Relaxed structures: LaNdH6

In LaNdH6, one Nd atom in 4 was replaced by Sr, Sm or Lu. All runs used one cell of 32 atoms, in which the atoms and the lattice relaxed.

Sr substituting for Nd in LaNdH6 (R-3m), 1 in 4, spin-polarized, relaxed in LDA (VASP):
{"group": "R-3m", "cell": {"a": 7.614, "c": 18.63}, "sites": [["H", "6c", 0, 0, 0.1265], ["H", "6c", 0, 0, 0.2529], ["H", "6c", 0, 0, 0.3719], ["H", "18h", 0.0011, 0.5006, 0.878], ["H", "18h", 0.0128, 0.5064, 0.3736], ["H", "18h", 0.0157, 0.5078, 0.2487], ["La", "3b", 0, 0, 0.5], ["La", "9d", 0, 0.5, 0.5], ["Nd", "9e", 0, 0.5, 0], ["Sr", "3a", 0, 0, 0]]}

Lu substituting for Nd in LaNdH6 (R-3m), 1 in 4, spin-polarized, relaxed in LDA (VASP):
{"group": "R-3m", "cell": {"a": 7.516, "c": 18.446}, "sites": [["H", "6c", 0, 0, 0.1277], ["H", "6c", 0, 0, 0.249], ["H", "6c", 0, 0, 0.3836], ["H", "18h", 0.0013, 0.5006, 0.3779], ["H", "18h", 0.0074, 0.5037, 0.749], ["H", "18h", 0.0158, 0.5079, 0.1288], ["La", "3a", 0, 0, 0], ["La", "9e", 0, 0.5, 0], ["Lu", "3b", 0, 0, 0.5], ["Nd", "9d", 0, 0.5, 0.5]]}
